TaNbW2S8 (P-6m2)

This crystal was derived from TaNbW2Se8 (P-6m2; itself made from WSe2 by substitution) by replacing Se by S.

Quantum ESPRESSO relaxed the cell in rev-vdW-DF2, with GBRV 1.5 ultrasoft PBE pseudopotentials, cutoffs of 50 Ry for the orbitals and 400 Ry for the density, and Gaussian smearing of 0.1 eV. A copy was also relaxed with LDA (VASP).

Computing times, on virtual CPUs of a shared server
Method | k-points | One run
rev-vdW-DF2 (Quantum ESPRESSO) | 10×10×1 | 1.9 min on 8 CPUs
LDA (VASP) | 10×10×1 | not given
r2SCAN+rVV10 (VASP) | 10×10×1 | not given
One run is the wall time to compute the 12-atom cell from scratch, at fixed geometry with those k-points, plus any analysis of its bands, orbitals and charges, which differs between methods.

The density of states is a broadened average over interpolated bands, and can be 20% or more from the value at the Fermi level itself. The formation energy's elemental references include the S8 molecule.

The crystal is hexagonal (P-6m2). Its primitive cell in fractional coordinates:
a, b, c = 3.245, 3.245, 24.549 Å; α, β, γ = 90°, 90°, 120°
S 0.6667 0.3333 0.065
S 0.3333 0.6667 0.8135
S 0.6667 0.3333 0.935
S 0.3333 0.6667 0.6872
S 0.6667 0.3333 0.5649
S 0.3333 0.6667 0.3128
S 0.6667 0.3333 0.4351
S 0.3333 0.6667 0.1865
Nb 0.3333 0.6667 0
Ta 0.3333 0.6667 0.5
W 0.6667 0.3333 0.7504
W 0.6667 0.3333 0.2496

Method | Formation energy (eV/atom) | Volume per atom (Å³) | Density of states within 0.4 eV of E_F (states/eV per atom)
rev-vdW-DF2 | −1.071 | 18.66 | 0.34
LDA | −1.112 | 17.75 | 0.34

It has no band gap in rev-vdW-DF2, and the states at the Fermi level are mainly Nb d, Ta d and S p. The tight-binding model GFN1-xTB disagrees on the density of states within 0.4 eV of E_F, giving 0.47 states/eV per atom.